Trigonal Na2SnWO6 from first principles

The starting structure is that of LiNbO3 (R3c), with Li replaced by Na and Nb replaced by equal parts of Sn and W in one ordered arrangement.

How was it computed?
The geometry is from PBEsol (VASP, 520 eV cutoff) under symmetry constraints. Single-point runs followed with the hybrid HSE06@PBE (GPAW) and mBJ (VASP). Values from the machine-learned potential PET-OMAD-S follow a separate relaxation.

Computing times, on virtual CPUs of a shared server
Method | k-points | One run
PBEsol (VASP) | 6×6×6 | not given
mBJ (VASP) | 6×6×6 | not given
HSE06@PBE (GPAW) | 3×3×3 | 2.2 min on 2 CPUs
PET-OMAD-S | n/a | under 1 s on 1 CPU
One run is the wall time to compute the 10-atom cell from scratch, at fixed geometry with those k-points, plus any analysis of its bands, orbitals and charges, which differs between methods.

The HSE06@PBE k-mesh misses a band edge, which was reached by a step of 0.36 eV along the PBEsol bands. Spin-orbit coupling is left out of the properties listed below, though the crystal holds W.

Where are the atoms?
The crystal is trigonal, R-3 (No. 148, hexagonal axes), with a = 5.489 Å, c = 13.538 Å. Its sites are O 18f (0.2320, 0.3205, 0.0810); Na 6c (0, 0, 0.2484); Sn 3b (0, 0, 1/2); W 3a (0, 0, 0). Na has 3 O at 2.35 Å; Sn has 6 O at 2.05 Å; W has 6 O at 1.92 Å.

What does the calculation predict?
Property | Method and value
Band gap (eV) | PBEsol gives 2.86, HSE06@PBE gives 4.70, mBJ gives 3.73
Formation energy (eV/atom) | PBEsol gives −2.024
Volume per atom (Å³) | PBEsol gives 11.78, PET-OMAD-S gives 11.77
Mean static permittivity | PBEsol gives 33.2
Bulk modulus (GPa) | PBEsol gives 142
Harmonic-mean electron mass (m_e) | PBEsol gives 0.591, mBJ gives 0.567

In PBEsol the gap is indirect; the valence edge is mainly O p; the conduction edge is mainly W d and Sn s.

What is known of its stability?
At 0 K, PBEsol finds no imaginary vibration at the zone centre, though PET-OMAD-S finds almost no stiffness against one strain.